Relaxed structures: Ta2S

In a sheet of Ta2S, one S atom in 8 was replaced by P or Cl. All runs used one cell of 24 atoms, in which the atoms and the in-plane lattice relaxed.

A sheet of Ta2S, relaxed in r2SCAN:
24
Lattice="6.6333 0 0 0 6.6333 0 0 0 20.035" pbc="T T F"
S 0 1.658 6.553
S 3.317 1.658 6.553
S 0 4.975 6.553
S 3.317 4.975 6.553
Ta 1.658 0 7.572
Ta 4.975 0 7.572
Ta 1.658 3.317 7.572
Ta 4.975 3.317 7.572
Ta 0 1.658 9.249
Ta 3.317 1.658 9.249
Ta 0 4.975 9.249
Ta 3.317 4.975 9.249
Ta 1.658 0 10.786
Ta 4.975 0 10.786
Ta 1.658 3.317 10.786
Ta 4.975 3.317 10.786
Ta 0 1.658 12.463
Ta 3.317 1.658 12.463
Ta 0 4.975 12.463
Ta 3.317 4.975 12.463
S 1.658 0 13.482
S 4.975 0 13.482
S 1.658 3.317 13.482
S 4.975 3.317 13.482

A sheet of Ta2S, relaxed in PBEsol:
24
Lattice="6.5964 0 0 0 6.5964 0 0 0 20.035" pbc="T T F"
S 0 1.649 6.582
S 3.298 1.649 6.582
S 0 4.947 6.582
S 3.298 4.947 6.582
Ta 1.649 0 7.59
Ta 4.947 0 7.59
Ta 1.649 3.298 7.59
Ta 4.947 3.298 7.59
Ta 0 1.649 9.262
Ta 3.298 1.649 9.262
Ta 0 4.947 9.262
Ta 3.298 4.947 9.262
Ta 1.649 0 10.773
Ta 4.947 0 10.773
Ta 1.649 3.298 10.773
Ta 4.947 3.298 10.773
Ta 0 1.649 12.445
Ta 3.298 1.649 12.445
Ta 0 4.947 12.445
Ta 3.298 4.947 12.445
S 1.649 0 13.453
S 4.947 0 13.453
S 1.649 3.298 13.453
S 4.947 3.298 13.453

A sheet of Ta2S, relaxed in HSE06:
24
Lattice="6.6207 0 0 0 6.6207 0 0 0 20.035" pbc="T T F"
S 0 1.655 6.559
S 3.31 1.655 6.559
S 0 4.966 6.559
S 3.31 4.966 6.559
Ta 1.655 0 7.57
Ta 4.966 0 7.57
Ta 1.655 3.31 7.57
Ta 4.966 3.31 7.57
Ta 0 1.655 9.245
Ta 3.31 1.655 9.245
Ta 0 4.966 9.245
Ta 3.31 4.966 9.245
Ta 1.655 0 10.79
Ta 4.966 0 10.79
Ta 1.655 3.31 10.79
Ta 4.966 3.31 10.79
Ta 0 1.655 12.465
Ta 3.31 1.655 12.465
Ta 0 4.966 12.465
Ta 3.31 4.966 12.465
S 1.655 0 13.476
S 4.966 0 13.476
S 1.655 3.31 13.476
S 4.966 3.31 13.476

P substituting for S in a sheet of Ta2S, 1 in 8, relaxed in r2SCAN:
24
Lattice="6.6345 0 0 0 6.6345 0 0 0 20.035" pbc="T T F"
S 0 1.659 6.545
S 3.318 1.659 6.545
S 0 4.975 6.545
S 3.318 4.975 6.545
Ta 1.659 0 7.564
Ta 4.976 0 7.573
Ta 1.659 3.317 7.573
Ta 4.976 3.317 7.583
Ta 3.319 1.661 9.244
Ta 6.633 1.661 9.244
Ta 3.319 4.974 9.244
Ta 6.633 4.974 9.244
Ta 1.659 0 10.776
Ta 4.976 0 10.781
Ta 1.659 3.317 10.781
Ta 4.976 3.317 10.795
Ta 0.012 1.647 12.479
Ta 3.305 1.647 12.479
Ta 0.012 4.988 12.479
Ta 3.305 4.988 12.479
P 1.659 0 13.493
S 4.976 0 13.468
S 1.659 3.317 13.468
S 4.976 3.317 13.496

P substituting for S in a sheet of Ta2S, 1 in 8, relaxed in PBEsol:
24
Lattice="6.5959 0 0 0 6.5959 0 0 0 20.035" pbc="T T F"
S 3.299 1.65 6.571
S 6.595 1.65 6.571
S 3.299 4.946 6.571
S 6.595 4.946 6.571
Ta 1.649 0 7.58
Ta 4.947 0 7.59
Ta 1.649 3.298 7.59
Ta 4.947 3.298 7.601
Ta 3.299 1.65 9.255
Ta 6.594 1.65 9.255
Ta 3.299 4.946 9.255
Ta 6.594 4.946 9.255
Ta 1.649 0 10.764
Ta 4.947 0 10.769
Ta 1.649 3.298 10.769
Ta 4.947 3.298 10.782
Ta 0.009 1.64 12.459
Ta 3.289 1.64 12.459
Ta 0.009 4.956 12.459
Ta 3.289 4.956 12.459
S 4.947 0 13.444
S 1.649 3.298 13.444
P 1.649 0 13.479
S 4.947 3.298 13.47

P substituting for S in a sheet of Ta2S, 1 in 8, relaxed in HSE06:
24
Lattice="6.6237 0 0 0 6.6237 0 0 0 20.035" pbc="T T F"
S 3.313 1.657 6.553
S 6.623 1.657 6.553
S 3.313 4.967 6.553
S 6.623 4.967 6.553
Ta 1.656 0 7.567
Ta 4.968 0 7.574
Ta 1.656 3.312 7.574
Ta 4.968 3.312 7.583
Ta 3.314 1.658 9.243
Ta 6.622 1.658 9.243
Ta 3.314 4.966 9.243
Ta 6.622 4.966 9.243
Ta 1.656 0 10.776
Ta 4.968 0 10.782
Ta 1.656 3.312 10.782
Ta 4.968 3.312 10.795
Ta 0.011 1.645 12.477
Ta 3.301 1.645 12.477
Ta 0.011 4.978 12.477
Ta 3.301 4.978 12.477
P 1.656 0 13.491
S 4.968 0 13.46
S 1.656 3.312 13.46
S 4.968 3.312 13.489

Cl substituting for S in a sheet of Ta2S, 1 in 8, relaxed in r2SCAN:
24
Lattice="6.6543 0 0 0 6.5656 0 0 0 20.035" pbc="T T F"
S 3.266 1.646 6.515
S 6.601 1.65 6.497
S 3.266 4.93 6.515
S 6.601 4.925 6.497
Ta 1.599 0.005 7.538
Ta 4.927 0.005 7.54
Ta 1.6 3.288 7.532
Ta 4.931 3.288 7.529
Ta 3.286 1.648 9.222
Ta 6.607 1.65 9.211
Ta 3.286 4.927 9.222
Ta 6.607 4.925 9.211
Ta 1.619 0.005 10.781
Ta 4.935 0.005 10.753
Ta 1.65 3.288 10.762
Ta 4.946 3.288 10.794
Ta 6.638 1.661 12.372
Ta 6.638 4.914 12.372
Ta 3.204 1.58 12.551
Ta 3.204 4.995 12.551
S 5.145 0.005 13.388
S 1.574 3.288 13.439
S 4.914 3.288 13.463
Cl 2.425 0.005 14.523

Cl substituting for S in a sheet of Ta2S, 1 in 8, relaxed in PBEsol:
24
Lattice="6.6045 0 0 0 6.5362 0 0 0 20.035" pbc="T T F"
S 3.246 1.639 6.542
S 6.555 1.643 6.524
S 3.246 4.907 6.542
S 6.555 4.903 6.524
Ta 1.592 0.005 7.545
Ta 4.894 0.005 7.552
Ta 1.591 3.273 7.555
Ta 4.896 3.273 7.554
Ta 3.259 1.638 9.234
Ta 6.558 1.642 9.223
Ta 3.259 4.907 9.234
Ta 6.558 4.904 9.223
Ta 4.9 0.005 10.745
Ta 1.605 0.005 10.769
Ta 1.634 3.273 10.756
Ta 4.906 3.273 10.785
Ta 6.586 1.655 12.363
Ta 6.586 4.891 12.363
Ta 3.184 1.574 12.536
Ta 3.184 4.972 12.536
S 5.084 0.005 13.367
S 1.57 3.273 13.415
S 4.887 3.273 13.434
Cl 2.392 0.005 14.458

Cl substituting for S in a sheet of Ta2S, 1 in 8, relaxed in HSE06:
24
Lattice="6.6752 0 0 0 6.5273 0 0 0 20.035" pbc="T T F"
S 3.27 1.636 6.523
S 6.619 1.642 6.507
S 3.27 4.901 6.523
S 6.619 4.895 6.507
Ta 1.601 0.005 7.547
Ta 4.938 0.005 7.549
Ta 1.603 3.268 7.523
Ta 4.943 3.268 7.523
Ta 3.293 1.641 9.22
Ta 6.627 1.642 9.211
Ta 3.293 4.896 9.22
Ta 6.627 4.895 9.211
Ta 1.621 0.005 10.783
Ta 4.948 0.005 10.753
Ta 1.653 3.268 10.765
Ta 4.961 3.268 10.796
Ta 6.663 1.652 12.373
Ta 6.663 4.885 12.373
Ta 3.216 1.578 12.552
Ta 3.216 4.959 12.552
S 5.15 0.005 13.373
S 1.58 3.268 13.43
S 4.94 3.268 13.451
Cl 2.467 0.005 14.514
